Relaxed structures: FeCo2AlC

In FeCo2AlC, one Fe atom in 6 was replaced by Mn, Ni or Mo. All runs used one cell of 30 atoms, in which the atoms and the lattice relaxed.

FeCo2AlC (P2/m), spin-polarized, relaxed in r2SCAN:
{"group": "P2/m", "cell": {"a": 3.728, "b": 3.759, "c": 3.758, "beta": 90.02}, "sites": [["Al", "1f", 0, 0.5, 0.5], ["C", "1d", 0.5, 0, 0], ["Co", "1e", 0.5, 0.5, 0], ["Co", "1g", 0.5, 0, 0.5], ["Fe", "1a", 0, 0, 0]]}

FeCo2AlC (started in P2/m), spin-polarized, relaxed in PBEsol:
{"group": "P4/mmm", "cell": {"a": 3.679, "c": 3.692}, "sites": [["Al", "1c", 0.5, 0.5, 0], ["C", "1b", 0, 0, 0.5], ["Co", "2e", 0, 0.5, 0.5], ["Fe", "1a", 0, 0, 0]]}

Mn substituting for Fe in FeCo2AlC (P2/m), 1 in 6, spin-polarized, relaxed in r2SCAN:
{"group": "C2/m", "cell": {"a": 10.604, "b": 7.52, "c": 8.36, "beta": 108.15}, "sites": [["Al", "4h", 0, 0.25, 0.5], ["Al", "8j", 0.1664, 0.2502, 0.1671], ["C", "4i", 0.0831, 0.5, 0.8334], ["C", "4i", 0.0836, 0, 0.8328], ["C", "4i", 0.2498, 0.5, 0.5006], ["Co", "4f", 0.25, 0.25, 0.5], ["Co", "4i", 0.0826, 0, 0.3357], ["Co", "4i", 0.0829, 0.5, 0.3346], ["Co", "4i", 0.2486, 0.5, 0.0018], ["Co", "8j", 0.084, 0.2505, 0.8318], ["Fe", "2b", 0, 0.5, 0], ["Fe", "4i", 0.1672, 0, 0.6664], ["Fe", "4i", 0.1675, 0.5, 0.6679], ["Mn", "2a", 0, 0, 0]]}

Mn substituting for Fe in FeCo2AlC (P2/m), 1 in 6, spin-polarized, relaxed in PBEsol:
{"group": "C2/m", "cell": {"a": 10.435, "b": 7.371, "c": 8.255, "beta": 108.55}, "sites": [["Al", "4h", 0, 0.2502, 0.5], ["Al", "8j", 0.1694, 0.254, 0.1691], ["C", "4i", 0.0832, 0.5, 0.8334], ["C", "4i", 0.0835, 0, 0.8325], ["C", "4i", 0.2499, 0.5, 0.5004], ["Co", "4f", 0.25, 0.25, 0.5], ["Co", "4i", 0.0835, 0.5, 0.3336], ["Co", "4i", 0.0844, 0, 0.3321], ["Co", "4i", 0.2494, 0, 0.0017], ["Co", "8j", 0.0824, 0.2502, 0.8342], ["Fe", "2b", 0, 0.5, 0], ["Fe", "4i", 0.1658, 0, 0.6658], ["Fe", "4i", 0.1659, 0.5, 0.6657], ["Mn", "2a", 0, 0, 0]]}

Mn substituting for Fe in FeCo2AlC (P2/m), 1 in 6, spin-polarized, relaxed in HSE06 (doubtful):
{"group": "C2/m", "cell": {"a": 10.771, "b": 7.595, "c": 8.49, "beta": 107.72}, "sites": [["Al", "4h", 0, 0.2466, 0.5], ["Al", "8j", 0.1679, 0.2524, 0.1711], ["C", "4i", 0.0824, 0.5, 0.8343], ["C", "4i", 0.0883, 0, 0.828], ["C", "4i", 0.2489, 0.5, 0.5046], ["Co", "4f", 0.25, 0.25, 0.5], ["Co", "4i", 0.0729, 0.5, 0.3534], ["Co", "4i", 0.0766, 0, 0.3461], ["Co", "4i", 0.2422, 0, 0.0158], ["Co", "8j", 0.0825, 0.2479, 0.8318], ["Fe", "2b", 0, 0.5, 0], ["Fe", "4i", 0.1664, 0.5, 0.6697], ["Fe", "4i", 0.1757, 0, 0.6677], ["Mn", "2a", 0, 0, 0]]}

Ni substituting for Fe in FeCo2AlC (P2/m), 1 in 6, spin-polarized, relaxed in r2SCAN:
{"group": "C2/m", "cell": {"a": 10.573, "b": 7.509, "c": 8.351, "beta": 108.03}, "sites": [["Al", "4h", 0, 0.2508, 0.5], ["Al", "8j", 0.1648, 0.2473, 0.1647], ["C", "4i", 0.0833, 0, 0.8342], ["C", "4i", 0.0837, 0.5, 0.8327], ["C", "4i", 0.2496, 0, 0.5016], ["Co", "4f", 0.25, 0.25, 0.5], ["Co", "4i", 0.0829, 0, 0.3332], ["Co", "4i", 0.0843, 0.5, 0.3304], ["Co", "4i", 0.2488, 0.5, 0.0026], ["Co", "8j", 0.0845, 0.2498, 0.8315], ["Fe", "2b", 0, 0.5, 0], ["Fe", "4i", 0.1656, 0, 0.6664], ["Fe", "4i", 0.168, 0.5, 0.6672], ["Ni", "2a", 0, 0, 0]]}

Ni substituting for Fe in FeCo2AlC (P2/m), 1 in 6, spin-polarized, relaxed in PBEsol:
{"group": "C2/m", "cell": {"a": 10.431, "b": 7.358, "c": 8.253, "beta": 108.67}, "sites": [["Al", "4h", 0, 0.2501, 0.5], ["Al", "8j", 0.1681, 0.252, 0.1684], ["C", "4i", 0.083, 0.5, 0.8333], ["C", "4i", 0.0839, 0, 0.8319], ["C", "4i", 0.2497, 0.5, 0.5004], ["Co", "4f", 0.25, 0.25, 0.5], ["Co", "4i", 0.0833, 0, 0.3331], ["Co", "4i", 0.0835, 0.5, 0.3324], ["Co", "4i", 0.2495, 0.5, 0.0005], ["Co", "8j", 0.0841, 0.2498, 0.8337], ["Fe", "2b", 0, 0.5, 0], ["Fe", "4i", 0.1661, 0.5, 0.6664], ["Fe", "4i", 0.1663, 0, 0.6666], ["Ni", "2a", 0, 0, 0]]}

Mo substituting for Fe in FeCo2AlC (P2/m), 1 in 6, spin-polarized, relaxed in r2SCAN:
{"group": "C2/m", "cell": {"a": 10.658, "b": 7.517, "c": 8.455, "beta": 108.78}, "sites": [["Al", "4h", 0, 0.2509, 0.5], ["Al", "8j", 0.1637, 0.2585, 0.1672], ["C", "4i", 0.0826, 0.5, 0.8345], ["C", "4i", 0.0883, 0, 0.8229], ["C", "4i", 0.2474, 0.5, 0.5051], ["Co", "4f", 0.25, 0.25, 0.5], ["Co", "4i", 0.0795, 0.5, 0.3415], ["Co", "4i", 0.0823, 0, 0.3388], ["Co", "4i", 0.2465, 0.5, 0.0051], ["Co", "8j", 0.0871, 0.2514, 0.8249], ["Fe", "2b", 0, 0.5, 0], ["Fe", "4i", 0.1706, 0, 0.6604], ["Fe", "4i", 0.1718, 0.5, 0.6747], ["Mo", "2a", 0, 0, 0]]}

Mo substituting for Fe in FeCo2AlC (P2/m), 1 in 6, spin-polarized, relaxed in PBEsol:
{"group": "C2/m", "cell": {"a": 10.527, "b": 7.383, "c": 8.383, "beta": 109.36}, "sites": [["Al", "4h", 0, 0.251, 0.5], ["Al", "8j", 0.1694, 0.257, 0.1719], ["C", "4i", 0.0831, 0.5, 0.8339], ["C", "4i", 0.0886, 0, 0.823], ["C", "4i", 0.2484, 0.5, 0.504], ["Co", "4f", 0.25, 0.25, 0.5], ["Co", "4i", 0.081, 0.5, 0.3379], ["Co", "4i", 0.081, 0, 0.3399], ["Co", "4i", 0.2475, 0.5, 0.0022], ["Co", "8j", 0.0846, 0.2516, 0.8281], ["Fe", "2b", 0, 0.5, 0], ["Fe", "4i", 0.1701, 0.5, 0.6703], ["Fe", "4i", 0.1713, 0, 0.6635], ["Mo", "2a", 0, 0, 0]]}

Mo substituting for Fe in FeCo2AlC (P2/m), 1 in 6, spin-polarized, relaxed in HSE06 (doubtful):
{"group": "C2/m", "cell": {"a": 10.759, "b": 7.544, "c": 8.713, "beta": 108.48}, "sites": [["Al", "4h", 0, 0.2531, 0.5], ["Al", "8j", 0.1637, 0.2544, 0.1757], ["C", "4i", 0.0828, 0.5, 0.8328], ["C", "4i", 0.0875, 0, 0.8241], ["C", "4i", 0.2483, 0.5, 0.5034], ["Co", "4f", 0.25, 0.25, 0.5], ["Co", "4i", 0.0769, 0, 0.3449], ["Co", "4i", 0.0776, 0.5, 0.3433], ["Co", "4i", 0.2473, 0.5, 0.004], ["Co", "8j", 0.0854, 0.2515, 0.8259], ["Fe", "2b", 0, 0.5, 0], ["Fe", "4i", 0.1734, 0.5, 0.6747], ["Fe", "4i", 0.1739, 0, 0.6642], ["Mo", "2a", 0, 0, 0]]}
